Relaxed structures: Rb2CuTaSe4

In Rb2CuTaSe4, one Cu atom in 4 was replaced by Zn or Cd. All runs used one cell of 32 atoms, in which the atoms and the lattice relaxed.

Rb2CuTaSe4 (P-1), relaxed in r2SCAN:
{"group": "P-1", "cell": {"a": 5.759, "b": 7.612, "c": 12.762, "alpha": 85.09, "beta": 76.97, "gamma": 67.77}, "sites": [["Cu", "2i", 0.1248, 0.7501, 0.75], ["Rb", "2i", 0.1958, 0.2502, 0.6079], ["Rb", "2i", 0.4461, 0.75, 0.108], ["Se", "2i", 0.0878, 0.4472, 0.1393], ["Se", "2i", 0.1744, 0.0526, 0.3607], ["Se", "2i", 0.2268, 0.9473, 0.8607], ["Se", "2i", 0.4654, 0.4471, 0.3607], ["Ta", "2i", 0.3752, 0.2499, 0.25]]}

Rb2CuTaSe4 (started in P-1), relaxed in PBEsol (doubtful: it relaxed to a cell whose proportions differ from the given one's by over 8%):
{"group": "Fddd", "origin": 2, "cell": {"a": 5.7, "b": 13.833, "c": 24.425}, "sites": [["Cu", "8a", 0.125, 0.125, 0.125], ["Rb", "16g", 0.125, 0.125, 0.4456], ["Se", "32h", 0.1219, 0.2749, 0.9313], ["Ta", "8b", 0.125, 0.125, 0.625]]}

Rb2CuTaSe4 (P-1), relaxed in HSE06:
{"group": "P-1", "cell": {"a": 5.809, "b": 7.694, "c": 12.857, "alpha": 85.1, "beta": 76.94, "gamma": 67.86}, "sites": [["Cu", "2i", 0.1249, 0.75, 0.7499], ["Rb", "2i", 0.196, 0.2501, 0.6076], ["Rb", "2i", 0.4463, 0.75, 0.1077], ["Se", "2i", 0.0925, 0.4452, 0.1401], ["Se", "2i", 0.1777, 0.0546, 0.3599], ["Se", "2i", 0.2322, 0.9452, 0.8599], ["Se", "2i", 0.4628, 0.4453, 0.3599], ["Ta", "2i", 0.3752, 0.25, 0.25]]}

Zn substituting for Cu in Rb2CuTaSe4 (P-1), 1 in 4, spin-polarized, relaxed in r2SCAN:
32
Lattice="-2.8731 -7.0901 -0.0014 -8.6212 7.0909 0.0003 2.8724 -0.0022 -12.4775" pbc="T T T"
Cu -0.001 -0.003 -12.475
Ta -5.749 7.084 -12.472
Se -1.402 -5.707 -11.093
Se -7.212 -1.4 -11.103
Se -1.478 -1.389 -11.099
Se -4.28 1.4 -11.111
Rb -4.306 -3.547 -10.718
Rb -7.19 3.542 -10.72
Rb -8.598 -0.036 -8.036
Rb -2.898 0.037 -8.038
Se -2.911 -4.988 -7.654
Se 0.033 -2.112 -7.653
Se -5.698 -2.15 -7.625
Se -5.793 2.151 -7.626
Ta -4.313 -3.546 -6.239
Zn -1.441 -3.547 -6.239
Ta -7.18 3.544 -6.24
Cu -4.311 3.546 -6.243
Se -2.832 2.151 -4.857
Se -5.791 4.939 -4.859
Se -2.914 -2.109 -4.817
Se -8.582 2.109 -4.821
Rb -5.744 0 -4.452
Rb -0.004 -0.001 -4.43
Rb -4.314 -3.545 -1.758
Rb -7.179 3.546 -1.76
Se -7.15 -1.388 -1.384
Se -1.403 -1.399 -1.371
Se -10.097 1.394 -1.375
Se -4.338 1.394 -1.381
Cu -8.621 0.002 -0.004
Ta -5.747 0.005 -0.005

Zn substituting for Cu in Rb2CuTaSe4 (P-1), 1 in 4, spin-polarized, relaxed in PBEsol (doubtful: it relaxed to a cell whose proportions differ from the given one's by over 8%):
32
Lattice="-2.8487 -6.96 0.0009 -8.5461 6.9601 -0.0009 2.8487 0.0016 -12.235" pbc="T T T"
Cu 0.002 0 -12.231
Ta -5.696 6.957 -12.233
Se -7.133 -1.393 -10.863
Se -1.446 -1.379 -10.854
Se -4.256 1.396 -10.869
Se -1.402 -5.579 -10.849
Rb -4.27 -3.475 -10.526
Rb -7.122 3.478 -10.528
Rb -8.518 -0.029 -7.869
Rb -2.879 0.031 -7.871
Se -2.882 -4.91 -7.526
Se -5.675 -2.09 -7.496
Se 0.028 -2.05 -7.527
Se -5.721 2.094 -7.498
Ta -4.286 -3.482 -6.116
Zn -1.427 -3.479 -6.111
Ta -7.112 3.485 -6.118
Cu -4.275 3.482 -6.119
Se -2.886 -2.046 -4.708
Se -8.511 2.048 -4.711
Se -2.831 2.093 -4.737
Se -5.719 4.871 -4.739
Rb -5.698 0.001 -4.376
Rb -0.004 0.001 -4.354
Rb -4.276 -3.482 -1.706
Rb -7.116 3.482 -1.711
Se -7.101 -1.384 -1.38
Se -1.406 -1.392 -1.372
Se -9.993 1.386 -1.376
Se -4.284 1.387 -1.378
Cu -8.545 0 -0.004
Ta -5.695 0.004 -0.003

Zn substituting for Cu in Rb2CuTaSe4 (P-1), 1 in 4, spin-polarized, relaxed in HSE06:
32
Lattice="-2.9675 -7.0918 0.0034 -8.9064 7.0934 -0.0032 2.9687 0.0055 -12.4807" pbc="T T T"
Ta -2.956 0.004 -12.462
Cu 0.014 0.003 -12.46
Se -1.385 -5.693 -11.123
Se -7.476 -1.375 -11.132
Se -1.541 -1.367 -11.081
Se -4.387 1.391 -11.117
Rb -7.389 3.538 -10.779
Rb -4.414 -3.567 -10.636
Rb -8.899 0.039 -8.05
Rb -2.993 0.027 -7.984
Se 0.103 -2.208 -7.64
Se -5.969 -2.083 -7.624
Se -5.966 2.187 -7.638
Se -3.021 -4.958 -7.503
Ta -7.342 3.562 -6.255
Zn -1.484 -3.592 -6.231
Ta -4.66 -3.544 -6.232
Cu -4.525 3.612 -6.247
Se -2.984 -2.211 -4.932
Se -8.734 2.161 -4.868
Se -6.017 5.014 -4.893
Se -3.065 2.163 -4.835
Rb -0.136 -0.002 -4.466
Rb -5.848 -0.065 -4.446
Rb -4.438 -3.541 -1.804
Rb -7.361 3.573 -1.744
Se -7.324 -1.391 -1.36
Se -1.418 -1.398 -1.357
Se -10.448 1.362 -1.409
Se -4.507 1.384 -1.338
Ta -11.862 -0.002 -0.018
Cu -8.892 -0.002 -0.021

Cd substituting for Cu in Rb2CuTaSe4 (P-1), 1 in 4, spin-polarized, relaxed in r2SCAN:
32
Lattice="-2.9058 -7.1044 -0.0027 -8.7432 7.115 0.0024 2.9119 -0.0072 -12.4449" pbc="T T T"
Ta -2.914 -0.001 -12.439
Cu 0 -0.008 -12.429
Se -1.401 -5.727 -11.068
Se -7.313 -1.391 -11.088
Se -1.506 -1.388 -11.06
Se -4.339 1.394 -11.084
Rb -4.382 -3.556 -10.706
Rb -7.269 3.557 -10.718
Rb -8.649 0.003 -8.02
Rb -3.002 0.003 -8.013
Se -3.125 -5.057 -7.683
Se 0.214 -2.065 -7.681
Se -5.81 -2.154 -7.614
Se -5.83 2.165 -7.614
Cd -1.458 -3.556 -6.251
Ta -4.443 -3.559 -6.222
Ta -7.199 3.566 -6.223
Cu -4.369 3.558 -6.209
Se -3.103 -2.073 -4.769
Se -8.544 2.084 -4.777
Se -2.905 2.15 -4.82
Se -5.835 4.966 -4.826
Rb -5.819 0.006 -4.42
Rb -0.009 -0.005 -4.435
Rb -4.387 -3.557 -1.731
Rb -7.262 3.568 -1.737
Se -7.237 -1.381 -1.37
Se -1.423 -1.391 -1.366
Se -10.24 1.398 -1.382
Se -4.402 1.394 -1.356
Cu -8.739 0.011 -0.015
Ta 0 -0.002 -0.003

Cd substituting for Cu in Rb2CuTaSe4 (P-1), 1 in 4, spin-polarized, relaxed in PBEsol (doubtful: it relaxed to a cell whose proportions differ from the given one's by over 8%):
32
Lattice="-2.8751 -6.9754 -0.0001 -8.6572 6.9885 0 2.8829 -0.0035 -12.2113" pbc="T T T"
Ta -2.883 0.005 -12.206
Cu 0.002 -0.003 -12.197
Se -7.223 -1.379 -10.855
Se -4.31 1.394 -10.851
Se -1.401 -5.6 -10.831
Se -1.472 -1.376 -10.826
Rb -4.337 -3.484 -10.52
Rb -7.194 3.497 -10.528
Rb -8.561 0.015 -7.861
Rb -2.974 -0.002 -7.856
Se -3.085 -4.98 -7.559
Se 0.206 -1.998 -7.561
Se -5.773 -2.094 -7.488
Se -5.759 2.108 -7.49
Ta -4.402 -3.495 -6.103
Cd -1.438 -3.489 -6.125
Ta -7.131 3.508 -6.106
Cu -4.329 3.494 -6.092
Se -3.063 -2.008 -4.665
Se -8.468 2.018 -4.669
Se -2.898 2.092 -4.708
Se -5.762 4.898 -4.711
Rb -0.005 -0.001 -4.359
Rb -5.764 0.007 -4.348
Rb -4.338 -3.491 -1.681
Rb -7.192 3.506 -1.695
Se -7.18 -1.375 -1.369
Se -1.424 -1.383 -1.368
Se -10.119 1.395 -1.38
Se -4.34 1.389 -1.358
Cu -8.65 0.014 -0.015
Ta 0.001 -0.001 -0.003
